Crystal record: Ag2PtV3O8 (Cmc21)

The starting structure is that of Li2SnMn3O8 (Cmc21), with Mn replaced by V, Li replaced by Ag, and Sn replaced by Pt.

VASP relaxed the atoms and the lattice in PBE+U, with PBE PAW potentials (O, V_pv, Ag, Pt), a 520 eV cutoff, Gaussian smearing of 0.05 eV, U = 3.25 eV on V d and 4×4×2 k-points along the computed cell's own vectors. r2SCAN was run once at that geometry, with no U, from the same starting spins. The spins are collinear and spin–orbit coupling is left out, so no moment has an orbital part. An atom's moment is the part within a sphere round it, so the atoms' moments needn't add up to the cell's. In a test, such moments on V to Ni lay typically 0.2 to 0.4 μB from measured ordered moments. In a test, a search of spin orders like the one below ended with antiparallel spins for three in four known antiferromagnets, and with parallel ones for seven in eight ferromagnets.

Computing times, on virtual CPUs of a shared Intel Xeon server
Method | k-points | Work | Runs | Total CPU time
PBE+U (VASP) | 4×4×2 | 1 cell of 28 atoms, relaxed | 10 | 14 h
r2SCAN (VASP) | 4×4×2 | 1 cell of 28 atoms, fixed geometry | 1 | 5.1 h
A total includes any relaxation, mostly from another method's geometry, and further runs for band edges, spin states, other properties or references, whose cells and meshes can differ.

A machine-learned potential finds that the relaxed structure, once disturbed, distorts and gains about 8 meV per atom or more. In a metal, r2SCAN tends to overstate moments. The PBE+U formation energy is against the pure elements, each relaxed by the same method but with no U on V. It includes the fitted corrections of Wang et al. (2021) that the Materials Project uses: −0.687 eV for each O and −1.700 eV for each V. In a test on known compounds, such values lay typically 0.05 eV per atom from measured enthalpies, and over 0.18 in one case of ten. It doesn't show whether the crystal is stable against other compounds.

The crystal is orthorhombic (Cmc21). Its 28-atom cell in fractional coordinates:
a, b, c = 6.242, 6.242, 10.053 Å; α, β, γ = 90°, 90°, 121.05°
O 0.3232 0.1401 0.6163
O 0.035 0.965 0.3436
O 0.1618 0.8382 0.1122
O 0.5057 0.4943 0.28
O 0.4943 0.5057 0.78
O 0.8599 0.6768 0.6163
O 0.4355 0.9675 0.3385
O 0.0325 0.5645 0.3385
O 0.6798 0.3202 0.1153
O 0.3202 0.6798 0.6153
O 0.9675 0.4355 0.8385
O 0.5645 0.0325 0.8385
O 0.8382 0.1618 0.6122
O 0.1401 0.3232 0.1163
O 0.965 0.035 0.8436
O 0.6768 0.8599 0.1163
V 0.331 0.15 0.2146
V 0.85 0.669 0.2146
V 0.3322 0.6678 0.2006
V 0.6678 0.3322 0.7006
V 0.15 0.331 0.7146
V 0.669 0.85 0.7146
Ag 0.1627 0.8373 0.8882
Ag 0.5093 0.4907 0.9859
Ag 0.4907 0.5093 0.4859
Ag 0.8373 0.1627 0.3882
Pt 0.1683 0.8317 0.4873
Pt 0.8317 0.1683 0.9873

Spin moments in μB, in the same order of atoms:
PBE+U: −0.05 −0.05 −0.03 −0.04 −0.04 −0.05 −0.05 −0.05 −0.09 −0.09 −0.05 −0.05 −0.03 −0.05 −0.05 −0.05 1.66 1.66 1.88 1.88 1.66 1.66 −0.06 −0.03 −0.03 −0.06 0.01 0.01
r2SCAN: −0.05 −0.02 −0.03 −0.04 −0.04 −0.05 −0.04 −0.04 −0.04 −0.04 −0.04 −0.04 −0.03 −0.05 −0.02 −0.05 1.59 1.59 1.75 1.75 1.59 1.59 −0.04 −0.02 −0.02 −0.04 0.09 0.09

Property | Method and value
Net spin moment of the 28-atom cell | PBE+U gives 10.00 μB, r2SCAN gives 10.00 μB
Formation energy | PBE+U gives −1.587 eV/atom
Volume | PBE+U gives 11.99 Å³ per atom

In PBE+U the state given has parallel spins, and no gap or one of under 0.1 eV. Its spins started with sizes of 3 μB on V. The crystal was first relaxed from a start with parallel spins, and two other patterns of signs were then tried at that geometry. The first state is the one given. The nearest other had antiparallel spins that cancel, and lay 3 meV per atom of V above it. So small a difference leaves the true order open. The relaxation kept the symmetry of the atoms and their starting spins. Any distortions of under 0.02 Å were then averaged out.